Relaxed structures: W2Se3Te

A uniaxial stress strained W2Se3Te along [1-100]. Positive strain is tensile. The atoms and the rest of the lattice relaxed, so that the only stress is the imposed one.

W2Se3Te (P3m1), -1.2% uniaxial strain along [1-100], relaxed in rev-vdW-DF2 (VASP):
{"group": "Cm", "cell": {"a": 5.748, "b": 3.366, "c": 13.378, "beta": 90.0}, "sites": [["Se", "2a", 0.3346, 0, 0.8848], ["Se", "2a", 0.4988, 0.5, 0.3706], ["Se", "2a", 0.4988, 0.5, 0.1205], ["Te", "2a", 0.3345, 0, 0.6177], ["W", "2a", 0.0001, 0, 0.7607], ["W", "2a", 0.3332, 0, 0.2457]]}

W2Se3Te (P3m1), +1.2% uniaxial strain along [1-100], relaxed in rev-vdW-DF2 (VASP):
{"group": "Cm", "cell": {"a": 5.888, "b": 3.352, "c": 13.315, "beta": 90.01}, "sites": [["Se", "2a", 0.1682, 0.5, 0.8844], ["Se", "2a", 0.4986, 0.5, 0.1208], ["Se", "2a", 0.4987, 0.5, 0.3703], ["Te", "2a", 0.1679, 0.5, 0.6181], ["W", "2a", 0.0003, 0, 0.7607], ["W", "2a", 0.1662, 0.5, 0.2457]]}

W2Se3Te (P3m1), +2.4% uniaxial strain along [1-100], relaxed in rev-vdW-DF2 (VASP):
{"group": "Cm", "cell": {"a": 5.958, "b": 3.346, "c": 13.285, "beta": 90.0}, "sites": [["Se", "2a", 0.1694, 0.5, 0.8843], ["Se", "2a", 0.4975, 0.5, 0.3701], ["Se", "2a", 0.4975, 0.5, 0.1209], ["Te", "2a", 0.1692, 0.5, 0.6183], ["W", "2a", 0.0006, 0, 0.7607], ["W", "2a", 0.1659, 0.5, 0.2456]]}

W2Se3Te (P3m1), +2.4% uniaxial strain along [1-100], other dimensions held, relaxed in rev-vdW-DF2 (VASP):
{"group": "Cm", "cell": {"a": 5.958, "b": 3.359, "c": 13.349, "beta": 90.0}, "sites": [["Se", "2a", 0.1689, 0.5, 0.1165], ["Se", "2a", 0.4979, 0.5, 0.6306], ["Se", "2a", 0.4979, 0.5, 0.8783], ["Te", "2a", 0.1688, 0.5, 0.3809], ["W", "2a", 0.0004, 0, 0.2393], ["W", "2a", 0.1661, 0.5, 0.7544]]}
